GdFe4Si2 (P42/mnm)

The starting structure is that of ErFe4Ge2 (P42/mnm), with Er replaced by Gd, and Ge replaced by Si.

VASP relaxed the atoms and the lattice in PBE+U, with PBE PAW potentials (Si, Fe_pv, Gd), a 520 eV cutoff, Gaussian smearing of 0.1 eV, U = 6 eV on Gd f and 4×4×7 k-points along the computed cell's own vectors. The spins are collinear and spin–orbit coupling is left out, so no moment has an orbital part. An atom's moment is the part within a sphere round it, so the atoms' moments needn't add up to the cell's. In a test, such moments on V to Ni lay typically 0.2 to 0.4 μB from measured ordered moments. In a test, a search of spin orders like the one below ended with antiparallel spins for three in four known antiferromagnets, and with parallel ones for seven in eight ferromagnets.

Computing times, on virtual CPUs of a shared Intel Xeon server
Method | k-points | Work | Runs | Total CPU time
PBE+U (VASP) | 4×4×7 | 1 cell of 14 atoms, relaxed | 5 | 5.8 h
A total includes any relaxation, mostly from another method's geometry, and further runs for band edges, spin states, other properties or references, whose cells and meshes can differ.

The PBE+U formation energy is against the pure elements, each relaxed by the same method, and has no fitted corrections. In a test on known compounds, such values lay typically 0.05 eV per atom from measured enthalpies, and over 0.18 in one case of ten. It doesn't show whether the crystal is stable against other compounds.

The crystal is tetragonal, P42/mnm (No. 136), with a = 7.132 Å, c = 3.732 Å. These and the sites are of the conventional cell, and the computed one has 14 atoms.

Element | Site | Position | Spin moment in PBE+U (μB)
Si | 4g | 0.2203, 0.7797, 0 | 0.06
Fe | 8i | 0.0838, 0.3544, 0 | −1.12
Gd | 2b | 0, 0, 1/2 | 6.98

Property | Method and value
Net spin moment of the 14-atom cell | PBE+U gives 6.35 μB
Formation energy | PBE+U gives −0.424 eV/atom
Volume | PBE+U gives 13.56 Å³ per atom

In PBE+U the state given has antiparallel spins that don't cancel, and no gap or one of under 0.1 eV. Its spins started with sizes of 3 μB on Fe and 7 μB on Gd. The crystal was first relaxed from a start with the spin of Gd opposed to those of the 3d metals, and two other patterns of signs were then tried at that geometry. The first state is the one given. The nearest other had parallel spins, with a net moment of 21.60 μB for this cell, and lay 26 meV per atom of Fe or Gd above it. An order that wasn't tried may lie lower. The relaxation kept the symmetry of the atoms and their starting spins. Any distortions of under 0.02 Å were then averaged out.